Relaxed structures: V2W4C3N3

In V2W4C3N3, every W atom was replaced by Ti, Cr or Ta. Each began in the structure of V2W4C3N3, and the atoms and the lattice relaxed within its symmetry.

V2W4C3N3 (P3m1), relaxed in LDA (VASP):
{"group": "P3m1", "cell": {"a": 2.84, "c": 16.507}, "sites": [["C", "1c", "2/3", "1/3", 0.3382], ["C", "1c", "2/3", "1/3", 0.6665], ["C", "1c", "2/3", "1/3", 0.8295], ["N", "1c", "2/3", "1/3", 0.1676], ["N", "1c", "2/3", "1/3", 0.4983], ["N", "1c", "2/3", "1/3", 0.9999], ["V", "1a", 0, 0, 0.4189], ["V", "1a", 0, 0, 0.7472], ["W", "1a", 0, 0, 0.0836], ["W", "1a", 0, 0, 0.2558], ["W", "1a", 0, 0, 0.5834], ["W", "1a", 0, 0, 0.9112]]}

V2W4C3N3 (P3m1), relaxed in r2SCAN+rVV10 (our DFT code):
{"group": "P3m1", "cell": {"a": 2.858, "c": 16.638}, "sites": [["C", "1c", "2/3", "1/3", 0.3373], ["C", "1c", "2/3", "1/3", 0.6658], ["C", "1c", "2/3", "1/3", 0.8308], ["N", "1c", "2/3", "1/3", 0.0004], ["N", "1c", "2/3", "1/3", 0.1672], ["N", "1c", "2/3", "1/3", 0.4987], ["V", "1a", 0, 0, 0.4184], ["V", "1a", 0, 0, 0.7471], ["W", "1a", 0, 0, 0.0837], ["W", "1a", 0, 0, 0.2557], ["W", "1a", 0, 0, 0.5835], ["W", "1a", 0, 0, 0.9113]]}

V2W4C3N3 (P3m1), relaxed in MS-PBEl (VASP):
{"group": "P3m1", "cell": {"a": 2.864, "c": 16.707}, "sites": [["C", "1c", "2/3", "1/3", 0.3373], ["C", "1c", "2/3", "1/3", 0.6658], ["C", "1c", "2/3", "1/3", 0.8308], ["N", "1c", "2/3", "1/3", 0.0003], ["N", "1c", "2/3", "1/3", 0.1673], ["N", "1c", "2/3", "1/3", 0.4988], ["V", "1a", 0, 0, 0.4185], ["V", "1a", 0, 0, 0.7472], ["W", "1a", 0, 0, 0.0837], ["W", "1a", 0, 0, 0.2556], ["W", "1a", 0, 0, 0.5835], ["W", "1a", 0, 0, 0.9114]]}

V2W4C3N3 (P3m1), relaxed in HSE06 (our DFT code):
{"group": "P3m1", "cell": {"a": 2.848, "c": 16.567}, "sites": [["C", "1c", "2/3", "1/3", 0.3375], ["C", "1c", "2/3", "1/3", 0.6659], ["C", "1c", "2/3", "1/3", 0.8309], ["N", "1c", "2/3", "1/3", 0.0007], ["N", "1c", "2/3", "1/3", 0.1672], ["N", "1c", "2/3", "1/3", 0.4985], ["V", "1a", 0, 0, 0.4183], ["V", "1a", 0, 0, 0.7469], ["W", "1a", 0, 0, 0.0838], ["W", "1a", 0, 0, 0.2556], ["W", "1a", 0, 0, 0.5833], ["W", "1a", 0, 0, 0.9114]]}

V2Ti4C3N3 (P3m1), spin-polarized, relaxed in r2SCAN (our DFT code):
{"group": "P3m1", "cell": {"a": 2.895, "c": 16.117}, "sites": [["C", "1c", "2/3", "1/3", 0.3387], ["C", "1c", "2/3", "1/3", 0.669], ["C", "1c", "2/3", "1/3", 0.8299], ["N", "1c", "2/3", "1/3", 0.0004], ["N", "1c", "2/3", "1/3", 0.1661], ["N", "1c", "2/3", "1/3", 0.4976], ["Ti", "1a", 0, 0, 0.083], ["Ti", "1a", 0, 0, 0.2519], ["Ti", "1a", 0, 0, 0.583], ["Ti", "1a", 0, 0, 0.9143], ["V", "1a", 0, 0, 0.417], ["V", "1a", 0, 0, 0.7491]]}

V2Ti4C3N3 (P3m1), spin-polarized, relaxed in PBEsol (our DFT code):
{"group": "P3m1", "cell": {"a": 2.872, "c": 16.011}, "sites": [["C", "1c", "2/3", "1/3", 0.3386], ["C", "1c", "2/3", "1/3", 0.669], ["C", "1c", "2/3", "1/3", 0.8294], ["N", "1c", "2/3", "1/3", 0.0007], ["N", "1c", "2/3", "1/3", 0.166], ["N", "1c", "2/3", "1/3", 0.4974], ["Ti", "1a", 0, 0, 0.0831], ["Ti", "1a", 0, 0, 0.2515], ["Ti", "1a", 0, 0, 0.5831], ["Ti", "1a", 0, 0, 0.9148], ["V", "1a", 0, 0, 0.4172], ["V", "1a", 0, 0, 0.7492]]}

V2Ti4C3N3 (P3m1), spin-polarized, relaxed in r2SCAN+rVV10 (our DFT code):
{"group": "P3m1", "cell": {"a": 2.888, "c": 16.103}, "sites": [["C", "1c", "2/3", "1/3", 0.3387], ["C", "1c", "2/3", "1/3", 0.6691], ["C", "1c", "2/3", "1/3", 0.8299], ["N", "1c", "2/3", "1/3", 0.0003], ["N", "1c", "2/3", "1/3", 0.1661], ["N", "1c", "2/3", "1/3", 0.4976], ["Ti", "1a", 0, 0, 0.083], ["Ti", "1a", 0, 0, 0.2518], ["Ti", "1a", 0, 0, 0.5829], ["Ti", "1a", 0, 0, 0.9145], ["V", "1a", 0, 0, 0.417], ["V", "1a", 0, 0, 0.7491]]}

V2Ti4C3N3 (P3m1), spin-polarized, relaxed in HSE06 (our DFT code):
{"group": "P3m1", "cell": {"a": 2.878, "c": 16.031}, "sites": [["C", "1c", "2/3", "1/3", 0.3391], ["C", "1c", "2/3", "1/3", 0.6683], ["C", "1c", "2/3", "1/3", 0.8293], ["N", "1c", "2/3", "1/3", 0.0004], ["N", "1c", "2/3", "1/3", 0.1664], ["N", "1c", "2/3", "1/3", 0.498], ["Ti", "1a", 0, 0, 0.083], ["Ti", "1a", 0, 0, 0.2523], ["Ti", "1a", 0, 0, 0.5828], ["Ti", "1a", 0, 0, 0.9142], ["V", "1a", 0, 0, 0.4172], ["V", "1a", 0, 0, 0.7489]]}

V2Cr4C3N3 (P3m1), relaxed in PBEsol (our DFT code):
{"group": "P3m1", "cell": {"a": 2.683, "c": 15.68}, "sites": [["C", "1c", "2/3", "1/3", 0.3272], ["C", "1c", "2/3", "1/3", 0.6622], ["C", "1c", "2/3", "1/3", 0.8408], ["Cr", "1a", 0, 0, 0.084], ["Cr", "1a", 0, 0, 0.247], ["Cr", "1a", 0, 0, 0.582], ["Cr", "1a", 0, 0, 0.9209], ["N", "1c", "2/3", "1/3", 0.0033], ["N", "1c", "2/3", "1/3", 0.1647], ["N", "1c", "2/3", "1/3", 0.5008], ["V", "1a", 0, 0, 0.4159], ["V", "1a", 0, 0, 0.7513]]}

V2Cr4C3N3 (P3m1), relaxed in r2SCAN+rVV10 (our DFT code):
{"group": "P3m1", "cell": {"a": 2.695, "c": 15.73}, "sites": [["C", "1c", "2/3", "1/3", 0.3268], ["C", "1c", "2/3", "1/3", 0.6618], ["C", "1c", "2/3", "1/3", 0.8413], ["Cr", "1a", 0, 0, 0.0841], ["Cr", "1a", 0, 0, 0.2473], ["Cr", "1a", 0, 0, 0.5822], ["Cr", "1a", 0, 0, 0.9207], ["N", "1c", "2/3", "1/3", 0.0037], ["N", "1c", "2/3", "1/3", 0.1644], ["N", "1c", "2/3", "1/3", 0.5007], ["V", "1a", 0, 0, 0.4158], ["V", "1a", 0, 0, 0.7513]]}

V2Cr4C3N3 (P3m1), relaxed in HSE06 (our DFT code):
{"group": "P3m1", "cell": {"a": 2.67, "c": 15.664}, "sites": [["C", "1c", "2/3", "1/3", 0.3259], ["C", "1c", "2/3", "1/3", 0.661], ["C", "1c", "2/3", "1/3", 0.8425], ["Cr", "1a", 0, 0, 0.0843], ["Cr", "1a", 0, 0, 0.2471], ["Cr", "1a", 0, 0, 0.582], ["Cr", "1a", 0, 0, 0.9213], ["N", "1c", "2/3", "1/3", 0.0042], ["N", "1c", "2/3", "1/3", 0.1642], ["N", "1c", "2/3", "1/3", 0.5005], ["V", "1a", 0, 0, 0.416], ["V", "1a", 0, 0, 0.7511]]}

V2Ta4C3N3 (P3m1), relaxed in PBEsol (our DFT code):
{"group": "P3m1", "cell": {"a": 2.918, "c": 16.674}, "sites": [["C", "1c", "2/3", "1/3", 0.3422], ["C", "1c", "2/3", "1/3", 0.6692], ["C", "1c", "2/3", "1/3", 0.8254], ["N", "1c", "2/3", "1/3", 0.1678], ["N", "1c", "2/3", "1/3", 0.4973], ["N", "1c", "2/3", "1/3", 0.9991], ["Ta", "1a", 0, 0, 0.0832], ["Ta", "1a", 0, 0, 0.2564], ["Ta", "1a", 0, 0, 0.5837], ["Ta", "1a", 0, 0, 0.9099], ["V", "1a", 0, 0, 0.4188], ["V", "1a", 0, 0, 0.747]]}

V2Ta4C3N3 (P3m1), relaxed in LDA (VASP):
{"group": "P3m1", "cell": {"a": 2.905, "c": 16.592}, "sites": [["C", "1c", "2/3", "1/3", 0.3426], ["C", "1c", "2/3", "1/3", 0.6694], ["C", "1c", "2/3", "1/3", 0.825], ["N", "1c", "2/3", "1/3", 0.1679], ["N", "1c", "2/3", "1/3", 0.497], ["N", "1c", "2/3", "1/3", 0.999], ["Ta", "1a", 0, 0, 0.0832], ["Ta", "1a", 0, 0, 0.2565], ["Ta", "1a", 0, 0, 0.5836], ["Ta", "1a", 0, 0, 0.9098], ["V", "1a", 0, 0, 0.4191], ["V", "1a", 0, 0, 0.7469]]}

V2Ta4C3N3 (P3m1), relaxed in r2SCAN+rVV10 (our DFT code):
{"group": "P3m1", "cell": {"a": 2.929, "c": 16.721}, "sites": [["C", "1c", "2/3", "1/3", 0.3423], ["C", "1c", "2/3", "1/3", 0.6693], ["C", "1c", "2/3", "1/3", 0.8253], ["N", "1c", "2/3", "1/3", 0.1677], ["N", "1c", "2/3", "1/3", 0.4976], ["N", "1c", "2/3", "1/3", 0.999], ["Ta", "1a", 0, 0, 0.0832], ["Ta", "1a", 0, 0, 0.2565], ["Ta", "1a", 0, 0, 0.5839], ["Ta", "1a", 0, 0, 0.9097], ["V", "1a", 0, 0, 0.4185], ["V", "1a", 0, 0, 0.747]]}

V2Ta4C3N3 (P3m1), relaxed in MS-PBEl (VASP):
{"group": "P3m1", "cell": {"a": 2.936, "c": 16.771}, "sites": [["C", "1c", "2/3", "1/3", 0.3418], ["C", "1c", "2/3", "1/3", 0.669], ["C", "1c", "2/3", "1/3", 0.8257], ["N", "1c", "2/3", "1/3", 0.1676], ["N", "1c", "2/3", "1/3", 0.4978], ["N", "1c", "2/3", "1/3", 0.9991], ["Ta", "1a", 0, 0, 0.0831], ["Ta", "1a", 0, 0, 0.2565], ["Ta", "1a", 0, 0, 0.584], ["Ta", "1a", 0, 0, 0.9096], ["V", "1a", 0, 0, 0.4187], ["V", "1a", 0, 0, 0.747]]}

V2Ta4C3N3 (P3m1), relaxed in HSE06 (our DFT code):
{"group": "P3m1", "cell": {"a": 2.923, "c": 16.668}, "sites": [["C", "1c", "2/3", "1/3", 0.3432], ["C", "1c", "2/3", "1/3", 0.6697], ["C", "1c", "2/3", "1/3", 0.8242], ["N", "1c", "2/3", "1/3", 0.1681], ["N", "1c", "2/3", "1/3", 0.4976], ["N", "1c", "2/3", "1/3", 0.9988], ["Ta", "1a", 0, 0, 0.0832], ["Ta", "1a", 0, 0, 0.2568], ["Ta", "1a", 0, 0, 0.5838], ["Ta", "1a", 0, 0, 0.9094], ["V", "1a", 0, 0, 0.4183], ["V", "1a", 0, 0, 0.747]]}

V2Ta4C3N3 (P3m1), held on the lattice of V2W4C3N3, relaxed in r2SCAN (our DFT code):
{"group": "P3m1", "cell": {"a": 2.864, "c": 16.66}, "sites": [["C", "1c", "2/3", "1/3", 0.3431], ["C", "1c", "2/3", "1/3", 0.6697], ["C", "1c", "2/3", "1/3", 0.8245], ["N", "1c", "2/3", "1/3", 0.1681], ["N", "1c", "2/3", "1/3", 0.4971], ["N", "1c", "2/3", "1/3", 0.9986], ["Ta", "1a", 0, 0, 0.0832], ["Ta", "1a", 0, 0, 0.2565], ["Ta", "1a", 0, 0, 0.5837], ["Ta", "1a", 0, 0, 0.9097], ["V", "1a", 0, 0, 0.4187], ["V", "1a", 0, 0, 0.7469]]}

V2Ta4C3N3 (P3m1), held on the lattice of V2W4C3N3, relaxed in PBEsol (our DFT code):
{"group": "P3m1", "cell": {"a": 2.85, "c": 16.578}, "sites": [["C", "1c", "2/3", "1/3", 0.343], ["C", "1c", "2/3", "1/3", 0.6697], ["C", "1c", "2/3", "1/3", 0.8245], ["N", "1c", "2/3", "1/3", 0.1682], ["N", "1c", "2/3", "1/3", 0.4967], ["N", "1c", "2/3", "1/3", 0.9987], ["Ta", "1a", 0, 0, 0.0833], ["Ta", "1a", 0, 0, 0.2564], ["Ta", "1a", 0, 0, 0.5835], ["Ta", "1a", 0, 0, 0.9099], ["V", "1a", 0, 0, 0.4191], ["V", "1a", 0, 0, 0.7469]]}

V2Ta4C3N3 (P3m1), held on the lattice of V2W4C3N3, relaxed in r2SCAN+rVV10 (our DFT code):
{"group": "P3m1", "cell": {"a": 2.858, "c": 16.638}, "sites": [["C", "1c", "2/3", "1/3", 0.3431], ["C", "1c", "2/3", "1/3", 0.6698], ["C", "1c", "2/3", "1/3", 0.8245], ["N", "1c", "2/3", "1/3", 0.1681], ["N", "1c", "2/3", "1/3", 0.497], ["N", "1c", "2/3", "1/3", 0.9986], ["Ta", "1a", 0, 0, 0.0832], ["Ta", "1a", 0, 0, 0.2565], ["Ta", "1a", 0, 0, 0.5837], ["Ta", "1a", 0, 0, 0.9098], ["V", "1a", 0, 0, 0.4188], ["V", "1a", 0, 0, 0.747]]}

V2Ta4C3N3 (P3m1), held on the lattice of V2W4C3N3, relaxed in HSE06 (our DFT code):
{"group": "P3m1", "cell": {"a": 2.848, "c": 16.566}, "sites": [["C", "1c", "2/3", "1/3", 0.3439], ["C", "1c", "2/3", "1/3", 0.6701], ["C", "1c", "2/3", "1/3", 0.8234], ["N", "1c", "2/3", "1/3", 0.1686], ["N", "1c", "2/3", "1/3", 0.4969], ["N", "1c", "2/3", "1/3", 0.9983], ["Ta", "1a", 0, 0, 0.0833], ["Ta", "1a", 0, 0, 0.2568], ["Ta", "1a", 0, 0, 0.5835], ["Ta", "1a", 0, 0, 0.9096], ["V", "1a", 0, 0, 0.4186], ["V", "1a", 0, 0, 0.7469]]}
